NbSi3C2Ge2 (Cmm2)

This crystal was derived from SnSi3C2Ge2 (Cmm2; itself made from SiGe by substitution) by replacing Sn by Nb.

We optimised the atoms and lattice with plane-wave r2SCAN in VASP, keeping the symmetry. For comparison we relaxed it with the machine-learned potential PET-OMAD-S.

Computing times, on virtual CPUs of a shared server
Method | k-points | One run
r2SCAN (VASP) | 8×8×8 | not given
r2SCAN (GPAW) | 8×8×8 | 2.7 min on 8 CPUs
PET-OMAD-S | n/a | under 1 s on 1 CPU
One run is the wall time to compute the 8-atom cell from scratch, at fixed geometry with those k-points, plus any analysis of its bands, orbitals and charges, which differs between methods.

A machine-learned potential finds that this structure, once disturbed, distorts and gains at least 15 meV per atom. The density of states is a broadened average over interpolated bands, and can be 20% or more from the value at the Fermi level itself. The formation energy's elemental references include diamond-cubic C.

Method | Formation energy (eV/atom) | Volume per atom (Å³) | Density of states at E_F (states/eV per atom)
r2SCAN | 0.266 | 15.57 | 0.39
PET-OMAD-S | 0.251 | 15.49 | n/a

It has no band gap in r2SCAN. The tight-binding model GFN1-xTB disagrees on the density of states at E_F, giving 1.26 states/eV per atom.

At 0 K, PET-OMAD-S finds it unstable, with imaginary vibration at the zone centre (down to 137i cm⁻¹). In r2SCAN it is unstable against its elements.

The crystal is orthorhombic (Cmm2). Its primitive cell in extended XYZ format, in Å:
8
Lattice="3.1086 -3.6914 0 3.1086 3.6914 0 0 0 5.4283" pbc="T T T"
C 3.109 1.684 4.066
C 3.109 -1.684 4.066
Si 1.554 1.846 5.092
Si 3.109 0 3.142
Si 1.554 -1.846 5.092
Ge 1.475 0 1.197
Ge 4.742 0 1.197
Nb 0 0 3.289